Relaxed structures: ScN

In ScN, one Sc atom in 27 was replaced by Ca, Y or Cd. All runs used one cell of 54 atoms, in which the atoms and the lattice relaxed.

ScN (Fm-3m), relaxed in r2SCAN:
{"group": "Fm-3m", "cell": {"a": 4.498}, "sites": [["N", "4b", 0, 0, 0.5], ["Sc", "4a", 0, 0, 0]]}

ScN (Fm-3m), relaxed in r2SCAN+SOC:
{"group": "Fm-3m", "cell": {"a": 4.498}, "sites": [["N", "4b", 0, 0, 0.5], ["Sc", "4a", 0, 0, 0]]}

ScN (Fm-3m), relaxed in r2SCANh:
{"group": "Fm-3m", "cell": {"a": 4.492}, "sites": [["N", "4b", 0, 0, 0.5], ["Sc", "4a", 0, 0, 0]]}

Ca substituting for Sc in ScN (Fm-3m), 1 in 27, relaxed in r2SCAN:
{"group": "Fm-3m", "cell": {"a": 13.536}, "sites": [["Ca", "4a", 0, 0, 0], ["N", "4b", 0, 0, 0.5], ["N", "24e", 0, 0, 0.1741], ["N", "32f", 0.1668, 0.1668, 0.1668], ["N", "48i", 0, 0.1669, 0.3331], ["Sc", "24e", 0, 0, 0.3334], ["Sc", "32f", 0.1666, 0.1666, 0.3334], ["Sc", "48h", 0, 0.1668, 0.1668]]}

Ca substituting for Sc in ScN (Fm-3m), 1 in 27, relaxed in PBEsol:
{"group": "Fm-3m", "cell": {"a": 13.441}, "sites": [["Ca", "4a", 0, 0, 0], ["N", "4b", 0, 0, 0.5], ["N", "24e", 0, 0, 0.1739], ["N", "32f", 0.1668, 0.1668, 0.1668], ["N", "48i", 0, 0.1669, 0.3331], ["Sc", "24e", 0, 0, 0.3335], ["Sc", "32f", 0.1666, 0.1666, 0.3334], ["Sc", "48h", 0, 0.1668, 0.1668]]}

Ca substituting for Sc in ScN (Fm-3m), 1 in 27, relaxed in r2SCAN+SOC:
{"group": "Fm-3m", "cell": {"a": 13.536}, "sites": [["Ca", "4a", 0, 0, 0], ["N", "4b", 0, 0, 0.5], ["N", "24e", 0, 0, 0.1741], ["N", "32f", 0.1668, 0.1668, 0.1668], ["N", "48i", 0, 0.1669, 0.3331], ["Sc", "24e", 0, 0, 0.3334], ["Sc", "32f", 0.1666, 0.1666, 0.3334], ["Sc", "48h", 0, 0.1668, 0.1668]]}

Ca substituting for Sc in ScN (Fm-3m), 1 in 27, relaxed in HSE06:
{"group": "Fm-3m", "cell": {"a": 13.508}, "sites": [["Ca", "4a", 0, 0, 0], ["N", "4b", 0, 0, 0.5], ["N", "24e", 0, 0, 0.1741], ["N", "32f", 0.1668, 0.1668, 0.1668], ["N", "48i", 0, 0.1669, 0.3331], ["Sc", "24e", 0, 0, 0.3333], ["Sc", "32f", 0.1666, 0.1666, 0.3334], ["Sc", "48h", 0, 0.1668, 0.1668]]}

Y substituting for Sc in ScN (Fm-3m), 1 in 27, relaxed in r2SCAN:
{"group": "Fm-3m", "cell": {"a": 13.544}, "sites": [["N", "4b", 0, 0, 0.5], ["N", "24e", 0, 0, 0.1717], ["N", "32f", 0.1668, 0.1668, 0.1668], ["N", "48i", 0, 0.1669, 0.3331], ["Sc", "24e", 0, 0, 0.3337], ["Sc", "32f", 0.1667, 0.1667, 0.3333], ["Sc", "48h", 0, 0.1678, 0.1678], ["Y", "4a", 0, 0, 0]]}

Y substituting for Sc in ScN (Fm-3m), 1 in 27, relaxed in PBEsol:
{"group": "Fm-3m", "cell": {"a": 13.448}, "sites": [["N", "4b", 0, 0, 0.5], ["N", "24e", 0, 0, 0.1717], ["N", "32f", 0.1668, 0.1668, 0.1668], ["N", "48i", 0, 0.1668, 0.3332], ["Sc", "24e", 0, 0, 0.3338], ["Sc", "32f", 0.1667, 0.1667, 0.3333], ["Sc", "48h", 0, 0.1678, 0.1678], ["Y", "4a", 0, 0, 0]]}

Y substituting for Sc in ScN (Fm-3m), 1 in 27, relaxed in r2SCAN+SOC:
{"group": "Fm-3m", "cell": {"a": 13.544}, "sites": [["N", "4b", 0, 0, 0.5], ["N", "24e", 0, 0, 0.1717], ["N", "32f", 0.1668, 0.1668, 0.1668], ["N", "48i", 0, 0.1669, 0.3331], ["Sc", "24e", 0, 0, 0.3337], ["Sc", "32f", 0.1667, 0.1667, 0.3333], ["Sc", "48h", 0, 0.1678, 0.1678], ["Y", "4a", 0, 0, 0]]}

Y substituting for Sc in ScN (Fm-3m), 1 in 27, relaxed in r2SCANh:
{"group": "Fm-3m", "cell": {"a": 13.527}, "sites": [["N", "4b", 0, 0, 0.5], ["N", "24e", 0, 0, 0.1717], ["N", "32f", 0.1668, 0.1668, 0.1668], ["N", "48i", 0, 0.1669, 0.3331], ["Sc", "24e", 0, 0, 0.3336], ["Sc", "32f", 0.1667, 0.1667, 0.3333], ["Sc", "48h", 0, 0.1678, 0.1678], ["Y", "4a", 0, 0, 0]]}

Y substituting for Sc in ScN (Fm-3m), 1 in 27, relaxed in HSE06:
{"group": "Fm-3m", "cell": {"a": 13.515}, "sites": [["N", "4b", 0, 0, 0.5], ["N", "24e", 0, 0, 0.1716], ["N", "32f", 0.1668, 0.1668, 0.1668], ["N", "48i", 0, 0.1669, 0.3331], ["Sc", "24e", 0, 0, 0.3336], ["Sc", "32f", 0.1667, 0.1667, 0.3333], ["Sc", "48h", 0, 0.1678, 0.1678], ["Y", "4a", 0, 0, 0]]}

Cd substituting for Sc in ScN (Fm-3m), 1 in 27, relaxed in r2SCAN:
{"group": "Fm-3m", "cell": {"a": 13.523}, "sites": [["Cd", "4a", 0, 0, 0], ["N", "4b", 0, 0, 0.5], ["N", "24e", 0, 0, 0.1753], ["N", "32f", 0.1664, 0.1664, 0.1664], ["N", "48i", 0, 0.1669, 0.3331], ["Sc", "24e", 0, 0, 0.3334], ["Sc", "32f", 0.1664, 0.1664, 0.3336], ["Sc", "48h", 0, 0.1662, 0.1662]]}

Cd substituting for Sc in ScN (Fm-3m), 1 in 27, relaxed in PBEsol:
{"group": "Fm-3m", "cell": {"a": 13.428}, "sites": [["Cd", "4a", 0, 0, 0], ["N", "4b", 0, 0, 0.5], ["N", "24e", 0, 0, 0.1755], ["N", "32f", 0.1664, 0.1664, 0.1664], ["N", "48i", 0, 0.1669, 0.3331], ["Sc", "24e", 0, 0, 0.3335], ["Sc", "32f", 0.1664, 0.1664, 0.3336], ["Sc", "48h", 0, 0.1662, 0.1662]]}

Cd substituting for Sc in ScN (Fm-3m), 1 in 27, relaxed in r2SCAN+SOC:
{"group": "Fm-3m", "cell": {"a": 13.523}, "sites": [["Cd", "4a", 0, 0, 0], ["N", "4b", 0, 0, 0.5], ["N", "24e", 0, 0, 0.1754], ["N", "32f", 0.1664, 0.1664, 0.1664], ["N", "48i", 0, 0.1669, 0.3331], ["Sc", "24e", 0, 0, 0.3334], ["Sc", "32f", 0.1664, 0.1664, 0.3336], ["Sc", "48h", 0, 0.1662, 0.1662]]}

Cd substituting for Sc in ScN (Fm-3m), 1 in 27, relaxed in HSE06:
{"group": "Fm-3m", "cell": {"a": 13.494}, "sites": [["Cd", "4a", 0, 0, 0], ["N", "4b", 0, 0, 0.5], ["N", "24e", 0, 0, 0.1753], ["N", "32f", 0.1664, 0.1664, 0.1664], ["N", "48i", 0, 0.1669, 0.3331], ["Sc", "24e", 0, 0, 0.3334], ["Sc", "32f", 0.1664, 0.1664, 0.3336], ["Sc", "48h", 0, 0.1662, 0.1662]]}
